Crystal record: Rb6SeS4O (P3)

This crystal was built from Na6S5O (P3; itself made from NaS by substitution) by replacing Na by Rb, then replacing 20% of the S by Se in an ordered pattern.

Structure relaxed by PBEsol in the program Quantum ESPRESSO. Also run on that structure: the hybrid HSE06@PBE (GPAW) and mBJ (VASP). Relaxed separately: the machine-learned potential MACE-MPA-0.

Computing times, on virtual CPUs of a shared server
Method | k-points | One run
PBEsol (Quantum ESPRESSO) | 4×4×5 | 2.6 min on 4 CPUs
mBJ (VASP) | 4×4×5 | not given
HSE06@PBE (GPAW) | 2×2×3 | not given
MACE-MPA-0 | n/a | under 1 s on 1 CPU
One run is the wall time to compute the 12-atom cell from scratch, at fixed geometry with those k-points, plus any analysis of its bands, orbitals and charges, which differs between methods.

The HSE06@PBE k-mesh misses a band edge, which was reached by a step of 0.45 eV along the PBEsol bands. The formation energy's elemental references include the S8 molecule.

Trigonal, P3 (No. 143), with a = 8.720 Å, c = 6.069 Å
O 1b (1/3, 2/3, 0.945)
Rb 3d (0.0285, 0.3403, 0.978), 3d (0.6496, 0.0146, 0.486)
Se 1a (0, 0, 0.297)
S 1a (0, 0, 0.671), 1b (1/3, 2/3, 0.224), 1c (2/3, 1/3, 0.810), 1c (2/3, 1/3, 0.160)

At 0 K, MACE-MPA-0 finds no imaginary vibration in a supercell of 24 atoms.

Property | Method and value
Band gap (eV) | PBEsol gives 0.97, HSE06@PBE gives 2.31, mBJ gives 2.09
Formation energy (eV/atom) | PBEsol gives −0.972, MACE-MPA-0 gives −0.963
Volume per atom (Å³) | PBEsol gives 33.31, MACE-MPA-0 gives 34.83
Bulk modulus (GPa) | MACE-MPA-0 gives 10
Harmonic-mean electron mass (m_e) | PBEsol gives 0.547

In PBEsol the gap is nearly direct; the valence edge is mainly S p and O p.